Relaxed structures: Nb4CrN5

Films of Nb4CrN5 were cut with (001) or (110) faces. Each has the bulk's composition, and bare surfaces. Indices refer to the conventional cell of the ordered crystal (I4/mmm). On the cubic axes of the simpler crystal in which Cr and Nb aren't told apart, (001) is of the type {100} and (110) is of the type {100}. The in-plane lattice was held at the bulk's, and all atoms relaxed.

The (001) surface of Nb4CrN5 (I4/mmm), 11.0 Å film, spin-polarized, not the ground state, relaxed in PBEsol:
10
Lattice="3.0506 0 0 0 3.0506 0 0 0 21.971" pbc="T T F"
N 0 0 6.466
Nb 1.525 1.525 6.816
Nb 0 0 8.807
N 1.525 1.525 8.932
N 0 0 10.986
Cr 1.525 1.525 10.986
N 1.525 1.525 13.039
Nb 0 0 13.164
Nb 1.525 1.525 15.155
N 0 0 15.505

The (110) surface of Nb4CrN5 (I4/mmm), 8.6 Å film, spin-polarized, not the ground state, relaxed in PBEsol:
40
Lattice="11.1555 -0.0017 0 -0.8336 4.2329 0 0 0 19.47" pbc="T T F"
N 4.291 0.845 6.271
N 8.671 1.708 6.349
N 1.65 2.524 6.349
N 6.031 3.386 6.271
N 0 0 6.58
Nb 2.124 0.418 6.624
Nb 6.422 1.265 6.595
Cr -0.417 2.116 6.636
Nb 3.899 2.966 6.595
Nb 8.197 3.813 6.624
Nb 4.186 0.824 8.553
Nb 8.618 1.697 8.568
Nb 1.704 2.534 8.568
Nb 6.136 3.407 8.553
Cr 0 0 8.666
N 2.007 0.395 8.689
N 6.377 1.256 8.677
N -0.417 2.116 8.653
N 3.945 2.975 8.677
N 8.315 3.836 8.689
N 0 0 10.817
N 4.362 0.859 10.793
N 8.731 1.719 10.781
Cr -0.417 2.116 10.804
N 1.59 2.512 10.781
N 5.96 3.372 10.793
Nb 2.121 0.418 10.902
Nb 6.553 1.29 10.917
Nb 3.769 2.941 10.917
Nb 8.201 3.814 10.902
Cr 0 0 12.834
Nb 8.614 1.696 12.846
Nb 1.708 2.535 12.846
Nb 4.316 0.85 12.875
N -0.417 2.116 12.89
Nb 6.006 3.381 12.875
N 2.067 0.407 13.121
N 8.255 3.824 13.121
N 6.448 1.27 13.199
N 3.874 2.961 13.199
